Relaxed structures: ScFe4P2

In ScFe4P2, one Fe atom in 16 was replaced by Cu, Ru or Pt. All runs used one cell of 28 atoms, in which the atoms and the lattice relaxed.

ScFe4P2 (P42/mnm), spin-polarized, relaxed in r2SCAN:
{"group": "P4_2/mnm", "cell": {"a": 7.207, "c": 3.523}, "sites": [["Fe", "8i", 0.086, 0.3387, 0.5], ["P", "4f", 0.2086, 0.7914, 0.5], ["Sc", "2a", 0, 0, 0]]}

Cu substituting for Fe in ScFe4P2 (P42/mnm), 1 in 16, spin-polarized, relaxed in r2SCAN:
28
Lattice="0 0 7.0803 7.1833 0.031 3.5402 0.0313 7.1876 3.5402" pbc="T T T"
Fe 2.431 0.629 1.833
Fe 0.605 2.438 1.83
Fe 4.233 1.221 3.54
P 2.135 2.16 3.54
Fe 1.189 4.244 3.54
Fe 2.431 0.629 5.248
Fe 0.605 2.438 5.25
P 5.676 1.533 5.306
Sc 3.619 3.61 5.294
P 1.529 5.672 5.308
Sc 0.016 0.025 7.08
Fe 4.191 1.147 7.08
P 2.04 2.033 7.08
Fe 6.011 2.977 7.08
Cu 1.241 4.194 7.08
P 5.064 5.065 7.08
Fe 2.989 6.069 7.08
Fe 6.581 4.783 8.813
Fe 4.786 6.585 8.795
P 5.676 1.533 8.854
Sc 3.619 3.61 8.866
P 1.529 5.672 8.853
Fe 6.122 3.025 10.62
P 5.141 5.154 10.62
Fe 3.007 6.081 10.62
Sc 7.171 7.167 10.62
Fe 6.581 4.783 12.428
Fe 4.786 6.585 12.446

Cu substituting for Fe in ScFe4P2 (P42/mnm), 1 in 16, spin-polarized, relaxed in PBEsol:
28
Lattice="0 0 7.0798 6.7891 0.0182 3.5399 0.0183 6.8368 3.5399" pbc="T T T"
Fe 2.346 0.577 1.779
Fe 0.542 2.313 1.777
Sc 0.01 0.006 3.54
Fe 3.955 1.069 3.54
P 1.907 1.928 3.54
Fe 1.103 3.98 3.54
Fe 2.346 0.577 5.301
P 5.286 1.501 5.314
Fe 0.542 2.313 5.303
Sc 3.4 3.43 5.302
P 1.53 5.372 5.287
Fe 3.97 1.09 7.08
P 1.904 1.834 7.08
Fe 5.732 2.885 7.08
Cu 1.133 3.967 7.08
P 4.862 4.945 7.08
Fe 2.831 5.785 7.08
Sc 6.793 6.836 7.08
P 5.286 1.501 8.846
Fe 6.245 4.52 8.834
Sc 3.4 3.43 8.858
P 1.53 5.372 8.873
Fe 4.482 6.292 8.851
Fe 5.682 2.877 10.62
P 4.889 4.946 10.62
Fe 2.87 5.811 10.62
Fe 6.245 4.52 12.405
Fe 4.482 6.292 12.389

Ru substituting for Fe in ScFe4P2 (P42/mnm), 1 in 16, spin-polarized, relaxed in r2SCAN:
28
Lattice="0 0 7.1142 7.1776 0.0135 3.5571 0.0136 7.1499 3.5571" pbc="T T T"
Fe 2.416 0.609 1.672
Fe 0.612 2.408 1.893
Sc 7.135 0.038 3.557
Fe 4.267 1.149 3.557
P 2.156 1.966 3.557
Fe 1.194 4.147 3.557
Fe 0.612 2.408 5.221
Sc 3.602 3.568 5.324
P 1.521 5.649 5.294
Fe 2.416 0.609 5.442
P 5.674 1.506 5.356
Fe 4.167 1.204 7.114
P 1.993 2.122 7.114
Fe 5.969 2.996 7.114
Ru 1.198 4.261 7.114
P 5.04 5.155 7.114
Fe 2.992 6.163 7.114
Fe 6.553 4.749 8.792
P 5.674 1.506 8.873
Sc 3.602 3.568 8.905
P 1.521 5.649 8.934
Fe 4.764 6.545 8.975
Fe 6.087 2.929 10.671
P 5.173 5.021 10.671
Fe 3.014 5.948 10.671
Sc 7.184 7.131 10.671
Fe 4.764 6.545 12.368
Fe 6.553 4.749 12.551

Ru substituting for Fe in ScFe4P2 (P42/mnm), 1 in 16, spin-polarized, relaxed in PBEsol:
28
Lattice="0 0 7.0769 6.8113 0.0174 3.5384 0.0174 6.8495 3.5384" pbc="T T T"
Fe 2.34 0.564 1.775
Fe 0.532 2.321 1.791
Sc 0.006 0.001 3.538
Sc 6.791 0.019 3.538
Fe 3.957 1.094 3.538
P 1.903 1.918 3.538
Fe 1.072 3.974 3.538
Fe 2.34 0.564 5.302
P 5.302 1.518 5.311
Fe 0.532 2.321 5.286
Sc 3.414 3.435 5.298
P 1.532 5.382 5.255
Fe 3.979 1.069 7.077
P 1.924 1.846 7.077
Fe 5.741 2.889 7.077
Ru 1.105 3.98 7.077
P 4.915 4.944 7.077
Fe 2.899 5.821 7.077
P 5.302 1.518 8.843
Fe 6.262 4.526 8.823
Fe 4.498 6.312 8.842
Sc 3.414 3.435 8.856
P 1.532 5.382 8.899
Fe 5.71 2.876 10.615
P 4.929 4.949 10.615
Fe 2.892 5.79 10.615
Fe 6.262 4.526 12.407
Fe 4.498 6.312 12.388

Pt substituting for Fe in ScFe4P2 (P42/mnm), 1 in 16, spin-polarized, relaxed in r2SCAN:
28
Lattice="0 0 7.1352 7.2065 0.0167 3.5676 0.0171 7.1976 3.5676" pbc="T T T"
Fe 2.429 0.618 1.808
Fe 0.604 2.431 1.905
Sc 7.172 0.05 3.568
Fe 4.277 1.199 3.568
P 2.185 2.119 3.568
Fe 1.198 4.223 3.568
Fe 0.604 2.431 5.23
Fe 2.429 0.618 5.327
Sc 3.635 3.588 5.34
P 1.504 5.722 5.298
P 5.698 1.516 5.369
Fe 4.186 1.164 7.135
P 1.996 1.978 7.135
Fe 5.988 2.996 7.135
Pt 1.306 4.229 7.135
P 5.066 5.132 7.135
Fe 3.035 6.187 7.135
Fe 6.574 4.773 8.843
P 5.698 1.516 8.901
Sc 3.635 3.588 8.93
Fe 4.787 6.586 8.943
P 1.504 5.722 8.972
Fe 6.118 2.978 10.703
P 5.147 5.09 10.703
Fe 3.013 6.053 10.703
Sc 7.189 7.152 10.703
Fe 4.787 6.586 12.463
Fe 6.574 4.773 12.563

Pt substituting for Fe in ScFe4P2 (P42/mnm), 1 in 16, spin-polarized, relaxed in PBEsol:
28
Lattice="0 0 7.1067 6.8188 0.0438 3.5533 0.044 6.8774 3.5533" pbc="T T T"
Fe 2.355 0.59 1.794
Fe 0.525 2.302 1.807
Fe 3.979 1.113 3.553
P 1.915 1.949 3.553
Fe 1.101 4.009 3.553
Fe 2.355 0.59 5.313
P 5.305 1.528 5.334
Fe 0.525 2.302 5.299
Sc 3.435 3.465 5.307
P 1.569 5.432 5.268
Fe 4 1.096 7.107
P 1.925 1.779 7.107
Fe 5.748 2.92 7.107
Pt 1.198 3.975 7.107
P 4.914 4.985 7.107
Fe 2.921 5.882 7.107
Sc 0.063 6.873 7.107
Sc 6.827 6.903 7.107
P 5.305 1.528 8.879
Sc 3.435 3.465 8.907
Fe 6.271 4.592 8.854
P 1.569 5.432 8.945
Fe 4.529 6.355 8.88
Fe 5.708 2.909 10.66
P 4.932 4.998 10.66
Fe 2.915 5.855 10.66
Fe 4.529 6.355 12.44
Fe 6.271 4.592 12.466
